Relaxed structures: LuTaO4

Biaxial strain was applied to LuTaO4 in the (001) plane. Positive strain is tensile. Indices refer to the conventional cell of the ordered crystal (P2/c). The atoms and the rest of the lattice relaxed, so that the only stress is the imposed one.

LuTaO4 (P2/c), relaxed in LAK (VASP):
{"group": "P2/c", "cell": {"a": 5.086, "b": 5.499, "c": 5.274, "beta": 95.42}, "sites": [["Lu", "2f", 0.5, 0.2718, 0.75], ["O", "4g", 0.2314, 0.0702, 0.9974], ["O", "4g", 0.2521, 0.4139, 0.405], ["Ta", "2e", 0, 0.1974, 0.25]]}

LuTaO4 (P2/c), +1% biaxial strain in the (001) plane, relaxed in PBEsol (VASP):
{"group": "P2/c", "cell": {"a": 5.107, "b": 5.44, "c": 5.197, "beta": 96.35}, "sites": [["Lu", "2f", 0.5, 0.2696, 0.75], ["O", "4g", 0.2313, 0.0671, 0.9978], ["O", "4g", 0.2538, 0.4167, 0.403], ["Ta", "2e", 0, 0.1952, 0.25]]}

LuTaO4 (P2/c), +2% biaxial strain in the (001) plane, relaxed in PBEsol (VASP):
{"group": "P2/c", "cell": {"a": 5.158, "b": 5.494, "c": 5.165, "beta": 96.11}, "sites": [["Lu", "2f", 0.5, 0.2732, 0.75], ["O", "4g", 0.2265, 0.0727, 0.9884], ["O", "4g", 0.2549, 0.4111, 0.4016], ["Ta", "2e", 0, 0.1932, 0.25]]}

LuTaO4 (P2/c), +3% biaxial strain in the (001) plane, relaxed in PBEsol (VASP):
{"group": "P2/c", "cell": {"a": 5.208, "b": 5.548, "c": 5.135, "beta": 95.6}, "sites": [["Lu", "2f", 0.5, 0.2788, 0.75], ["O", "4g", 0.2204, 0.0794, 0.9772], ["O", "4g", 0.2561, 0.4047, 0.3998], ["Ta", "2e", 0, 0.1909, 0.25]]}

LuTaO4 (P2/c), +3% biaxial strain in the (001) plane, relaxed in LAK (VASP):
{"group": "P2/c", "cell": {"a": 5.24, "b": 5.664, "c": 5.189, "beta": 94.19}, "sites": [["Lu", "2f", 0.5, 0.2882, 0.75], ["O", "4g", 0.2143, 0.0882, 0.9654], ["O", "4g", 0.2559, 0.3956, 0.3979], ["Ta", "2e", 0, 0.1895, 0.25]]}

LuTaO4 (P2/c), +3% biaxial strain in the (001) plane, other dimensions held, relaxed in PBEsol (VASP):
{"group": "P2/c", "cell": {"a": 5.208, "b": 5.548, "c": 5.232, "beta": 96.59}, "sites": [["Lu", "2f", 0.5, 0.2802, 0.75], ["O", "4g", 0.2201, 0.0807, 0.9793], ["O", "4g", 0.2572, 0.4032, 0.397], ["Ta", "2e", 0, 0.1869, 0.25]]}
